Monoclinic Sr4RhAg from first principles

The starting structure is a calculated one from the Alexandria database (agm003745460).

r2SCAN: meta-GGA DFT (our DFT code), gave the structure
HSE06: hybrid DFT (our DFT code), at the r2SCAN geometry
PBEsol: plane-wave DFT (our DFT code), relaxed for itself
PET-OMAD-S: machine-learned potential, relaxed for itself

Computing times, on virtual CPUs of a shared AMD EPYC server
Method | k-points | One run
r2SCAN (our DFT code) | 5×5×6 | 2.1 min on 2 CPUs
r2SCAN (VASP) | 5×5×6 | not given
PBEsol (our DFT code) | 5×5×6 | 2.1 min on 1 CPU
r2SCAN+D3(BJ)-ATM (our DFT code) | 5×5×6 | 68 s on 2 CPUs
HSE06 (our DFT code) | 5×5×6 | 2.1 min on 12 CPUs
PET-OMAD-S | n/a | under 1 s on 1 CPU
One run is the wall time to compute the 12-atom cell from scratch, at fixed geometry with those k-points, plus any analysis of its bands, orbitals and charges, which differs between methods.

HSE06 tends to make a metal's bands too wide and its moments too large, so a GGA is often nearer to measurement. The density of states is a broadened average over interpolated bands, and can be 20% or more from the value at the Fermi level itself.

The crystal is monoclinic (C2/c). Its primitive cell in POSCAR format:
Sr4RhAg
1.0
4.9874 -7.3003 -0.0334
4.9874 7.3003 -0.0334
-3.8301 0 5.8623
Sr Rh Ag
8 2 2
Direct
0.9475 0.2895 0.0921
0.0525 0.7105 0.9079
0.7105 0.0525 0.4079
0.2895 0.9475 0.5921
0.7723 0.6521 0.2788
0.2277 0.3479 0.7212
0.3479 0.2277 0.2212
0.6521 0.7723 0.7788
0.9994 0.0006 0.25
0.0006 0.9994 0.75
0.3635 0.6365 0.25
0.6365 0.3635 0.75

Property | r2SCAN | HSE06 | PBEsol | PET-OMAD-S
Formation energy (eV/atom) | −0.209 | n/a | −0.192 | −0.177
Volume per atom (Å³) | 35.42 | n/a | 33.64 | 33.81
Bulk modulus (GPa) | n/a | n/a | 24 | 23
Density of states within 0.4 eV of E_F (states/eV per atom) | 0.58 | 0.50 | 0.61 | n/a
Shear modulus (GPa) | n/a | n/a | 10 | 10
Debye temperature from elasticity (K) | n/a | n/a | 155 | 154
Highest phonon at Γ (cm⁻¹) | n/a | n/a | 144 | 141

It has no band gap in r2SCAN. It has none in HSE06 either.

At 0 K, PBEsol finds no imaginary vibration at the zone centre.